Relaxed structures: Ta3VO10

Hydrostatic pressure was applied to Ta3VO10. The atoms and the lattice relaxed at each pressure.

Ta3VO10 (Pm), unstable to distortion according to a learned potential, relaxed in LDA (VASP):
{"group": "Pm", "cell": {"a": 6.585, "b": 3.743, "c": 7.561, "beta": 103.44}, "sites": [["O", "1a", 0.1159, 0, 0.1381], ["O", "1a", 0.1458, 0, 0.6616], ["O", "1a", 0.4747, 0, 0.9911], ["O", "1a", 0.5083, 0, 0.5129], ["O", "1a", 0.855, 0, 0.8482], ["O", "1a", 0.8864, 0, 0.351], ["O", "1b", 0.19, 0.5, 0.9141], ["O", "1b", 0.2244, 0.5, 0.3852], ["O", "1b", 0.7452, 0.5, 0.0971], ["O", "1b", 0.8333, 0.5, 0.5809], ["Ta", "1a", 0.2118, 0, 0.4255], ["Ta", "1a", 0.7958, 0, 0.0831], ["Ta", "1a", 0.7989, 0, 0.5872], ["V", "1a", 0.2145, 0, 0.924]]}

Ta3VO10 (Pm), at 3 GPa, relaxed in LDA (VASP):
{"group": "Pm", "cell": {"a": 6.472, "b": 3.692, "c": 7.508, "beta": 100.88}, "sites": [["O", "1a", 0.1094, 0, 0.1325], ["O", "1a", 0.1471, 0, 0.6557], ["O", "1a", 0.4738, 0, 0.9782], ["O", "1a", 0.5076, 0, 0.5221], ["O", "1a", 0.8527, 0, 0.855], ["O", "1a", 0.8911, 0, 0.3572], ["O", "1b", 0.1864, 0.5, 0.9062], ["O", "1b", 0.2467, 0.5, 0.3677], ["O", "1b", 0.7297, 0.5, 0.1204], ["O", "1b", 0.8439, 0.5, 0.59], ["Ta", "1a", 0.2135, 0, 0.4149], ["Ta", "1a", 0.7892, 0, 0.0913], ["Ta", "1a", 0.7963, 0, 0.595], ["V", "1a", 0.2127, 0, 0.9136]]}

Ta3VO10 (Pm), at 6 GPa, relaxed in LDA (VASP):
{"group": "Pm", "cell": {"a": 6.373, "b": 3.649, "c": 7.46, "beta": 99.02}, "sites": [["O", "1a", 0.1053, 0, 0.1294], ["O", "1a", 0.1475, 0, 0.6516], ["O", "1a", 0.4747, 0, 0.9702], ["O", "1a", 0.5056, 0, 0.529], ["O", "1a", 0.8531, 0, 0.8604], ["O", "1a", 0.894, 0, 0.3613], ["O", "1b", 0.1843, 0.5, 0.9011], ["O", "1b", 0.2638, 0.5, 0.3548], ["O", "1b", 0.716, 0.5, 0.1356], ["O", "1b", 0.85, 0.5, 0.594], ["Ta", "1a", 0.216, 0, 0.4068], ["Ta", "1a", 0.7837, 0, 0.0981], ["Ta", "1a", 0.7939, 0, 0.6015], ["V", "1a", 0.212, 0, 0.9062]]}

Ta3VO10 (Pm), at 9 GPa, relaxed in LDA (VASP):
{"group": "Pm", "cell": {"a": 6.294, "b": 3.614, "c": 7.418, "beta": 97.64}, "sites": [["O", "1a", 0.1026, 0, 0.1274], ["O", "1a", 0.1481, 0, 0.6488], ["O", "1a", 0.476, 0, 0.9655], ["O", "1a", 0.504, 0, 0.5311], ["O", "1a", 0.854, 0, 0.8644], ["O", "1a", 0.8958, 0, 0.364], ["O", "1b", 0.1832, 0.5, 0.8977], ["O", "1b", 0.2754, 0.5, 0.3455], ["O", "1b", 0.7054, 0.5, 0.1465], ["O", "1b", 0.8548, 0.5, 0.5975], ["Ta", "1a", 0.2181, 0, 0.4011], ["Ta", "1a", 0.7792, 0, 0.1031], ["Ta", "1a", 0.7919, 0, 0.606], ["V", "1a", 0.2117, 0, 0.9014]]}
